Relaxed structures: InAl2Sb3

A uniaxial stress strained InAl2Sb3 along [001]. Positive strain is tensile. Indices refer to the conventional cell of the ordered crystal (Cm). On the cubic axes of the simpler crystal in which Al and In aren't told apart, [001] is of the type <211>. The atoms and the rest of the lattice relaxed, so that the only stress is the imposed one.

InAl2Sb3 (P1), relaxed in r2SCAN+D3(BJ)-ATM:
12
Lattice="-0.0003 4.4431 0 -7.6762 0.0002 -0.0092 3.8461 -2.2204 10.8645" pbc="T T T"
Al -0.017 0.001 0.016
Al -3.85 2.221 0.021
Sb 0.071 0.001 2.652
Sb -3.937 2.222 2.708
Al -5.143 0 3.615
In -1.287 2.222 3.623
Sb -5.233 0.001 6.306
Sb -1.195 2.223 6.405
In -2.604 0.002 7.289
Al 1.292 2.222 7.297
Sb 1.277 2.222 9.997
Sb -2.571 0.003 10.084

InAl2Sb3 (P1), +1.5% uniaxial strain along [001], relaxed in r2SCAN:
12
Lattice="-0.0004 4.4397 -0.0002 -7.8283 0.0004 0.0155 3.8876 -2.2191 10.8653" pbc="T T T"
Al -0.019 0.001 0.013
Al -3.933 2.219 0.031
Sb 0.068 0.001 2.66
Sb -4.018 2.22 2.729
Al -5.264 0 3.633
In -1.332 2.22 3.624
Sb -5.348 0.001 6.337
Sb -1.234 2.221 6.419
In -2.682 0.001 7.298
Al 1.284 2.22 7.297
Sb 1.276 2.22 10.01
Sb -2.648 0.002 10.106

InAl2Sb3 (P1), +1.5% uniaxial strain along [001], relaxed in PBE (doubtful: it relaxed to a cell whose proportions differ from the given one's by over 8%):
12
Lattice="-0.0007 4.4824 -0.0003 -7.893 0.0008 0.013 3.9236 -2.2409 10.9626" pbc="T T T"
Al -0.019 0.001 0.013
Al -3.965 2.241 0.03
Sb 0.072 0.001 2.68
Sb -4.054 2.242 2.751
Al -5.307 0 3.661
In -1.339 2.241 3.655
Sb -5.395 0.001 6.388
Sb -1.239 2.243 6.478
In -2.702 0.001 7.365
Al 1.298 2.24 7.363
Sb 1.289 2.241 10.099
Sb -2.667 0.003 10.2

InAl2Sb3 (P1), +1.5% uniaxial strain along [001], relaxed in r2SCAN+D3(BJ)-ATM:
12
Lattice="-0.0005 4.4221 -0.0001 -7.7902 0.0004 0.0146 3.8699 -2.2102 10.8221" pbc="T T T"
Al -0.019 0.001 0.012
Al -3.913 2.211 0.03
Sb 0.068 0.001 2.649
Sb -3.999 2.211 2.718
Al -5.238 0 3.618
In -1.325 2.211 3.61
Sb -5.323 0.001 6.31
Sb -1.226 2.213 6.394
In -2.67 0.001 7.269
Al 1.28 2.211 7.27
Sb 1.271 2.212 9.971
Sb -2.634 0.002 10.066

InAl2Sb3 (P1), +3% uniaxial strain along [001], relaxed in r2SCAN:
12
Lattice="-0.0005 4.4211 -0.0002 -7.9439 0.0005 0.037 3.9163 -2.2101 10.8228" pbc="T T T"
Al -0.021 0.001 0.01
Al -3.995 2.21 0.039
Sb 0.066 0.001 2.657
Sb -4.079 2.211 2.737
Al -5.358 0 3.634
In -1.368 2.211 3.611
Sb -5.438 0 6.338
Sb -1.264 2.212 6.408
In -2.746 0.001 7.277
Al 1.277 2.21 7.269
Sb 1.273 2.211 9.983
Sb -2.708 0.002 10.086

InAl2Sb3 (P1), +3% uniaxial strain along [001], relaxed in PBE (doubtful: it relaxed to a cell whose proportions differ from the given one's by over 8%):
12
Lattice="-0.0008 4.4643 -0.0004 -8.0096 0.001 0.0344 3.9527 -2.2322 10.9195" pbc="T T T"
Al -0.022 0.001 0.01
Al -4.028 2.232 0.038
Sb 0.07 0.001 2.676
Sb -4.116 2.233 2.758
In -1.375 2.232 3.642
Al -5.401 0 3.661
Sb -5.485 0.001 6.388
Sb -1.27 2.234 6.466
In -2.766 0.001 7.344
Al 1.291 2.231 7.333
Sb 1.286 2.232 10.07
Sb -2.728 0.002 10.18

InAl2Sb3 (P1), +3% uniaxial strain along [001], relaxed in r2SCAN+D3(BJ)-ATM:
12
Lattice="-0.0006 4.403 -0.0002 -7.9053 0.0006 0.0369 3.8972 -2.201 10.7787" pbc="T T T"
Al -0.021 0.001 0.008
Al -3.975 2.201 0.038
Sb 0.066 0.001 2.645
Sb -4.06 2.202 2.726
Al -5.332 0 3.619
In -1.362 2.202 3.597
Sb -5.413 0.001 6.311
Sb -1.257 2.203 6.383
In -2.735 0.001 7.247
Al 1.272 2.201 7.241
Sb 1.267 2.202 9.943
Sb -2.694 0.002 10.046

InAl2Sb3 (P1), +4.5% uniaxial strain along [001], relaxed in r2SCAN:
12
Lattice="-0.0006 4.4044 -0.0003 -8.0596 0.0006 0.0569 3.9479 -2.202 10.7801" pbc="T T T"
Al -0.022 0.001 0.006
Al -4.056 2.202 0.045
Sb 0.064 0 2.654
Sb -4.141 2.203 2.744
Al -5.451 0 3.633
In -1.403 2.202 3.598
Sb -5.527 0 6.337
Sb -1.293 2.203 6.396
Al 1.272 2.202 7.241
In -2.807 0.001 7.255
Sb 1.273 2.202 9.954
Sb -2.766 0.002 10.065

InAl2Sb3 (P1), +4.5% uniaxial strain along [001], relaxed in PBE (doubtful: it relaxed to a cell whose proportions differ from the given one's by over 8%):
12
Lattice="-0.0009 4.4482 -0.0005 -8.1262 0.0012 0.0555 3.9832 -2.2246 10.8753" pbc="T T T"
Al -0.023 0.001 0.006
Al -4.088 2.224 0.044
Sb 0.068 0 2.673
Sb -4.178 2.225 2.764
In -1.411 2.224 3.63
Al -5.495 0 3.659
Sb -5.576 0.001 6.387
Sb -1.301 2.225 6.455
In -2.829 0.001 7.323
Al 1.286 2.223 7.303
Sb 1.285 2.224 10.04
Sb -2.787 0.002 10.16

InAl2Sb3 (P1), +4.5% uniaxial strain along [001], relaxed in r2SCAN+D3(BJ)-ATM:
12
Lattice="-0.0007 4.3857 -0.0004 -8.0204 0.0008 0.0576 3.9275 -2.1928 10.735" pbc="T T T"
Al -0.023 0.001 0.004
Al -4.036 2.193 0.045
Sb 0.064 0 2.642
Sb -4.122 2.193 2.733
Al -5.424 0 3.618
In -1.398 2.193 3.583
Sb -5.502 0.001 6.311
Sb -1.287 2.194 6.37
In -2.797 0.001 7.225
Al 1.266 2.192 7.212
Sb 1.266 2.193 9.914
Sb -2.752 0.002 10.024

InAl2Sb3 (P1), +4.5% uniaxial strain along [001], other dimensions held, relaxed in r2SCAN:
12
Lattice="-0.0012 4.4595 -0.0005 -8.0597 0.0017 -0.0109 4.0399 -2.2304 10.9074" pbc="T T T"
Al -0.02 0 0.012
Al -4.055 2.23 0.013
Sb 0.084 0 2.677
Sb -4.12 2.231 2.73
Al -5.421 0.001 3.619
In -1.371 2.23 3.621
Sb -5.472 0.001 6.343
Sb -1.242 2.231 6.437
In -2.742 0.001 7.299
Al 1.333 2.229 7.312
Sb 1.357 2.23 10.046
Sb -2.683 0.002 10.128

InAl2Sb3 (P1), +4.5% uniaxial strain along [001], other dimensions held, relaxed in PBE (doubtful: it relaxed to a cell whose proportions differ from the given one's by over 8%):
12
Lattice="-0.0011 4.5027 -0.0007 -8.1263 0.0016 -0.0153 4.0791 -2.2524 11.0083" pbc="T T T"
Al -0.021 0.001 0.012
Al -4.088 2.251 0.011
Sb 0.089 0 2.697
Sb -4.156 2.252 2.749
Al -5.465 0 3.645
In -1.378 2.251 3.654
Sb -5.518 0.001 6.394
Sb -1.246 2.252 6.498
In -2.761 0.001 7.369
Al 1.35 2.25 7.378
Sb 1.373 2.251 10.136
Sb -2.701 0.002 10.226

InAl2Sb3 (P1), +4.5% uniaxial strain along [001], other dimensions held, relaxed in r2SCAN+D3(BJ)-ATM:
12
Lattice="0.0005 4.4438 0.0011 -8.0205 -0.0012 -0.011 4.0195 -2.2171 10.8643" pbc="T T T"
Al -0.021 0.001 0.01
Al -4.034 2.221 0.013
Sb 0.084 0.001 2.666
Sb -4.1 2.222 2.72
Al -5.395 0 3.604
In -1.365 2.223 3.607
Sb -5.446 0.001 6.319
Sb -1.234 2.225 6.414
In -2.731 0.003 7.27
Al 1.329 2.224 7.286
Sb 1.352 2.226 10.009
Sb -2.669 0.005 10.089
